Relaxed structures: Ga4NP2Sb

Films of Ga4NP2Sb with (11-20) faces were cut to different thicknesses. Each has the bulk's composition, and bare surfaces. Indices refer to the conventional cell of the ordered crystal (P3m1). The in-plane lattice was held at the bulk's, and all atoms relaxed.

Ga4NP2Sb (P3m1), relaxed in r2SCAN+D3(BJ)-ATM:
{"group": "P3m1", "cell": {"a": 3.791, "c": 12.627}, "sites": [["Ga", "1b", "1/3", "2/3", 0.5275], ["Ga", "1b", "1/3", "2/3", 0.9689], ["Ga", "1c", "2/3", "1/3", 0.2195], ["Ga", "1c", "2/3", "1/3", 0.7779], ["N", "1b", "1/3", "2/3", 0.8149], ["P", "1c", "2/3", "1/3", 0.0365], ["P", "1c", "2/3", "1/3", 0.5889], ["Sb", "1b", "1/3", "2/3", 0.3179]]}

The (11-20) surface of Ga4NP2Sb (P3m1), 3.8 Å film, relaxed in r2SCAN:
16
Lattice="12.6669 0 0 0 6.5919 0 0 0 14.8933" pbc="T T F"
Sb 8.601 1.231 5.898
P 5.215 5.632 6.349
P 11.947 5.63 6.283
Ga 6.27 0.952 7.071
Ga 9.792 5.852 7.102
Ga 3.081 5.645 7.219
Ga 0.355 0.721 7.397
N 2.213 0.704 7.423
Ga 0.355 4.017 7.497
N 2.213 4 7.471
Ga 3.081 2.349 7.674
Ga 9.792 2.556 7.791
Ga 6.27 4.248 7.822
P 5.215 2.337 8.544
P 11.947 2.334 8.61
Sb 8.601 4.527 8.995

The (11-20) surface of Ga4NP2Sb (P3m1), 3.8 Å film, relaxed in PBEsol:
16
Lattice="12.6772 0 0 0 6.5587 0 0 0 14.8933" pbc="T T F"
Sb 8.6 1.203 5.895
P 5.22 5.614 6.325
P 11.95 5.61 6.267
Ga 6.281 0.952 7.091
Ga 9.805 5.816 7.125
Ga 3.091 5.617 7.216
Ga 0.353 0.723 7.403
N 2.214 0.701 7.425
Ga 0.353 4.002 7.491
N 2.214 3.981 7.468
Ga 3.091 2.338 7.678
Ga 9.805 2.536 7.768
Ga 6.281 4.231 7.803
P 5.22 2.334 8.568
P 11.95 2.33 8.626
Sb 8.6 4.482 8.998

The (11-20) surface of Ga4NP2Sb (P3m1), 3.8 Å film, relaxed in r2SCAN+D3(BJ)-ATM:
16
Lattice="12.6269 0 0 0 6.5657 0 0 0 14.8933" pbc="T T F"
Sb 8.575 1.247 5.89
P 5.205 5.604 6.338
P 11.907 5.6 6.271
Ga 6.253 0.951 7.066
Ga 9.756 5.836 7.093
Ga 3.075 5.617 7.214
Ga 0.349 0.712 7.395
N 2.205 0.696 7.422
Ga 0.349 3.995 7.498
N 2.205 3.979 7.471
Ga 3.075 2.334 7.679
Ga 9.756 2.553 7.8
Ga 6.253 4.234 7.827
P 5.205 2.321 8.555
P 11.907 2.317 8.623
Sb 8.575 4.53 9.004

The (11-20) surface of Ga4NP2Sb (P3m1), 5.7 Å film, relaxed in r2SCAN:
24
Lattice="12.6669 0 0 0 6.5919 0 0 0 16.7867" pbc="T T F"
Sb 8.669 1.402 5.916
P 5.162 5.339 6.284
P 12.153 5.422 6.274
Ga 9.903 5.834 6.597
Ga 6.236 0.751 6.739
Ga 0.401 0.835 6.87
N 2.251 0.93 6.897
Ga 3.012 5.786 7.019
Ga 2.885 1.994 8.393
Ga 9.606 2.022 8.393
P 5.271 2.179 8.393
P 12.013 2.306 8.393
Sb 8.611 4.449 8.393
Ga 0.289 4.546 8.393
N 2.279 4.529 8.393
Ga 5.897 4.481 8.393
Ga 3.012 5.786 9.768
Ga 0.401 0.835 9.917
N 2.251 0.93 9.89
Ga 6.236 0.751 10.048
Ga 9.903 5.834 10.19
P 5.162 5.339 10.503
P 12.153 5.422 10.513
Sb 8.669 1.402 10.871

The (11-20) surface of Ga4NP2Sb (P3m1), 5.7 Å film, relaxed in PBEsol:
24
Lattice="12.6772 0 0 0 6.5587 0 0 0 16.7867" pbc="T T F"
Sb 8.674 1.398 5.928
P 5.168 5.307 6.278
P 12.17 5.374 6.27
Ga 9.919 5.804 6.623
Ga 6.245 0.746 6.763
Ga 0.4 0.821 6.884
N 2.253 0.946 6.9
Ga 3.024 5.772 7.028
Ga 9.616 1.966 8.393
Ga 2.852 2.073 8.393
P 5.262 2.18 8.393
P 12.01 2.294 8.393
Sb 8.612 4.402 8.393
Ga 0.289 4.525 8.393
N 2.291 4.454 8.393
Ga 5.902 4.474 8.393
Ga 3.024 5.772 9.759
Ga 0.4 0.821 9.903
N 2.253 0.946 9.886
Ga 6.245 0.746 10.023
Ga 9.919 5.804 10.164
P 5.168 5.307 10.509
P 12.17 5.374 10.516
Sb 8.674 1.398 10.859

The (11-20) surface of Ga4NP2Sb (P3m1), 5.7 Å film, relaxed in r2SCAN+D3(BJ)-ATM:
24
Lattice="12.6269 0 0 0 6.5657 0 0 0 16.7867" pbc="T T F"
Sb 8.644 1.404 5.915
P 5.149 5.312 6.284
P 12.12 5.388 6.273
Ga 9.873 5.809 6.594
Ga 6.214 0.752 6.738
Ga 0.399 0.83 6.869
N 2.246 0.934 6.904
Ga 3.005 5.764 7.021
Ga 2.863 2.031 8.393
Ga 9.568 2.009 8.393
P 5.253 2.172 8.393
P 11.966 2.289 8.393
Sb 8.585 4.434 8.393
Ga 0.284 4.518 8.393
N 2.277 4.483 8.393
Ga 5.884 4.464 8.393
Ga 3.005 5.764 9.766
Ga 0.399 0.83 9.918
N 2.246 0.934 9.883
Ga 6.214 0.752 10.048
Ga 9.873 5.809 10.193
P 5.149 5.312 10.503
P 12.12 5.388 10.514
Sb 8.644 1.404 10.871

The (11-20) surface of Ga4NP2Sb (P3m1), 7.6 Å film, relaxed in r2SCAN:
32
Lattice="12.6669 0 0 0 6.5919 0 0 0 18.68" pbc="T T F"
Sb 8.624 1.349 5.71
P 12.171 5.446 6.226
P 5.159 5.397 6.306
Ga 9.927 5.902 6.589
Ga 6.246 0.787 6.795
Ga 0.42 0.776 7.024
N 2.249 0.839 7.214
Ga 3.092 5.747 7.26
Ga 9.676 2.096 8.073
Ga 6.023 4.447 8.281
Ga 0.28 4.48 8.275
P 5.251 2.216 8.393
P 12.036 2.279 8.408
N 2.265 4.431 8.436
Sb 8.684 4.464 8.352
Ga 2.845 2.08 8.515
N 2.265 1.135 10.244
Ga 2.845 5.375 10.165
Sb 8.684 1.168 10.328
P 5.251 5.512 10.287
P 12.036 5.575 10.272
Ga 0.28 1.184 10.405
Ga 6.023 1.151 10.4
Ga 9.676 5.392 10.607
Ga 3.092 2.451 11.42
N 2.249 4.135 11.466
Ga 0.42 4.072 11.656
Ga 6.246 4.082 11.885
Ga 9.927 2.606 12.091
P 5.159 2.101 12.374
P 12.171 2.151 12.454
Sb 8.624 4.645 12.97

The (11-20) surface of Ga4NP2Sb (P3m1), 7.6 Å film, relaxed in PBEsol:
32
Lattice="12.6772 0 0 0 6.5587 0 0 0 18.68" pbc="T T F"
Sb 8.622 1.343 5.714
P 12.178 5.404 6.218
P 5.174 5.369 6.303
Ga 9.939 5.883 6.622
Ga 6.26 0.784 6.827
Ga 0.42 0.752 7.053
N 2.254 0.839 7.238
Ga 3.114 5.718 7.281
Ga 9.689 2.062 8.066
Ga 6.032 4.438 8.29
Ga 0.278 4.453 8.268
P 5.244 2.22 8.401
P 12.041 2.262 8.426
N 2.27 4.371 8.43
Sb 8.69 4.43 8.367
Ga 2.823 2.143 8.508
Ga 2.823 5.422 10.172
N 2.27 1.092 10.25
Sb 8.69 1.15 10.313
P 5.244 5.499 10.279
P 12.041 5.542 10.254
Ga 0.278 1.173 10.412
Ga 6.032 1.159 10.39
Ga 9.689 5.341 10.614
Ga 3.114 2.439 11.399
N 2.254 4.118 11.442
Ga 0.42 4.031 11.627
Ga 6.26 4.063 11.853
Ga 9.939 2.604 12.058
P 5.174 2.089 12.377
P 12.178 2.125 12.462
Sb 8.622 4.622 12.966

The (11-20) surface of Ga4NP2Sb (P3m1), 7.6 Å film, relaxed in r2SCAN+D3(BJ)-ATM:
32
Lattice="12.6269 0 0 0 6.5657 0 0 0 18.68" pbc="T T F"
Sb 8.596 1.352 5.711
P 12.134 5.415 6.225
P 5.147 5.372 6.304
Ga 9.895 5.88 6.592
Ga 6.225 0.788 6.8
Ga 0.419 0.767 7.028
N 2.246 0.838 7.227
Ga 3.087 5.72 7.266
Ga 9.644 2.085 8.073
Ga 6.006 4.432 8.282
Ga 0.277 4.454 8.274
P 5.233 2.211 8.399
P 11.995 2.263 8.414
N 2.261 4.393 8.437
Sb 8.657 4.449 8.356
Ga 2.827 2.108 8.51
N 2.261 1.11 10.243
Ga 2.827 5.391 10.17
Sb 8.657 1.166 10.324
P 5.233 5.494 10.281
P 11.995 5.546 10.266
Ga 6.006 1.149 10.398
Ga 0.277 1.171 10.406
Ga 9.644 5.368 10.607
Ga 3.087 2.437 11.414
N 2.246 4.12 11.453
Ga 0.419 4.05 11.652
Ga 6.225 4.071 11.88
Ga 9.895 2.597 12.088
P 5.147 2.089 12.376
P 12.134 2.132 12.455
Sb 8.596 4.635 12.969

The (11-20) surface of Ga4NP2Sb (P3m1), 9.5 Å film, relaxed in r2SCAN:
40
Lattice="12.6669 0 0 0 6.5919 0 0 0 20.5734" pbc="T T F"
Sb 8.621 1.38 5.651
P 12.229 5.488 6.173
P 5.141 5.346 6.364
Ga 9.956 5.915 6.427
Ga 6.279 0.722 6.747
Ga 0.442 0.771 7.087
N 2.236 0.765 7.482
Ga 3.153 5.735 7.452
Ga 9.603 2.103 8.048
Ga 0.275 4.484 8.219
Sb 8.733 4.508 8.202
P 5.304 2.176 8.331
P 11.961 2.336 8.322
N 2.258 4.253 8.346
Ga 6.059 4.418 8.341
Ga 2.908 2.228 8.45
Ga 5.923 0.973 10.287
Sb 8.627 1.128 10.287
Ga 0.356 1.489 10.287
N 2.204 2.243 10.287
Ga 2.581 4.239 10.287
P 5.049 5.327 10.287
Ga 9.963 5.512 10.287
P 12.361 5.673 10.287
Ga 2.908 2.228 12.123
P 5.304 2.176 12.243
N 2.258 4.253 12.228
Ga 6.059 4.418 12.232
P 11.961 2.336 12.252
Ga 0.275 4.484 12.354
Sb 8.733 4.508 12.371
Ga 9.603 2.103 12.525
N 2.236 0.765 13.091
Ga 3.153 5.735 13.121
Ga 0.442 0.771 13.487
Ga 6.279 0.722 13.826
Ga 9.956 5.915 14.146
P 5.141 5.346 14.209
P 12.229 5.488 14.4
Sb 8.621 1.38 14.922

The (11-20) surface of Ga4NP2Sb (P3m1), 9.5 Å film, relaxed in PBEsol:
40
Lattice="12.6772 0 0 0 6.5587 0 0 0 20.5734" pbc="T T F"
Sb 8.622 1.39 5.665
P 12.231 5.452 6.169
P 5.16 5.306 6.367
Ga 9.961 5.898 6.452
Ga 6.303 0.708 6.778
Ga 0.438 0.757 7.11
N 2.243 0.766 7.47
Ga 3.174 5.71 7.462
Ga 9.606 2.072 8.058
Ga 0.272 4.465 8.214
Sb 8.74 4.485 8.22
P 5.308 2.171 8.336
P 11.96 2.326 8.334
N 2.258 4.229 8.338
Ga 2.912 2.226 8.448
Ga 6.068 4.407 8.36
Ga 5.911 0.964 10.287
Sb 8.617 1.104 10.287
Ga 0.358 1.483 10.287
N 2.201 2.233 10.287
Ga 2.554 4.227 10.287
P 5.021 5.302 10.287
Ga 10.002 5.479 10.287
P 12.394 5.646 10.287
Ga 2.912 2.226 12.125
P 5.308 2.171 12.237
P 11.96 2.326 12.239
N 2.258 4.229 12.236
Ga 6.068 4.407 12.213
Ga 0.272 4.465 12.359
Sb 8.74 4.485 12.353
Ga 9.606 2.072 12.515
N 2.243 0.766 13.103
Ga 3.174 5.71 13.111
Ga 0.438 0.757 13.463
Ga 6.303 0.708 13.796
Ga 9.961 5.898 14.121
P 5.16 5.306 14.206
P 12.231 5.452 14.404
Sb 8.622 1.39 14.908

The (11-20) surface of Ga4NP2Sb (P3m1), 9.5 Å film, relaxed in r2SCAN+D3(BJ)-ATM:
40
Lattice="12.6269 0 0 0 6.5657 0 0 0 20.5734" pbc="T T F"
Sb 8.595 1.387 5.655
P 12.188 5.459 6.176
P 5.131 5.317 6.365
Ga 9.92 5.892 6.432
Ga 6.262 0.72 6.75
Ga 0.436 0.768 7.088
N 2.229 0.763 7.48
Ga 3.146 5.709 7.45
Ga 9.568 2.094 8.055
Ga 0.273 4.464 8.222
Sb 8.704 4.495 8.213
P 5.289 2.166 8.335
P 11.919 2.324 8.331
N 2.252 4.234 8.346
Ga 6.041 4.403 8.349
Ga 2.9 2.222 8.451
Ga 5.899 0.968 10.287
Sb 8.593 1.122 10.287
Ga 0.36 1.479 10.287
N 2.201 2.231 10.287
Ga 2.579 4.227 10.287
P 5.021 5.306 10.287
Ga 9.941 5.493 10.287
P 12.33 5.65 10.287
Ga 2.9 2.222 12.123
P 5.289 2.166 12.238
P 11.919 2.324 12.243
N 2.252 4.234 12.228
Ga 6.041 4.403 12.224
Ga 0.273 4.464 12.351
Sb 8.704 4.495 12.36
Ga 9.568 2.094 12.519
N 2.229 0.763 13.093
Ga 3.146 5.709 13.123
Ga 0.436 0.768 13.485
Ga 6.262 0.72 13.823
Ga 9.92 5.892 14.141
P 5.131 5.317 14.208
P 12.188 5.459 14.397
Sb 8.595 1.387 14.918
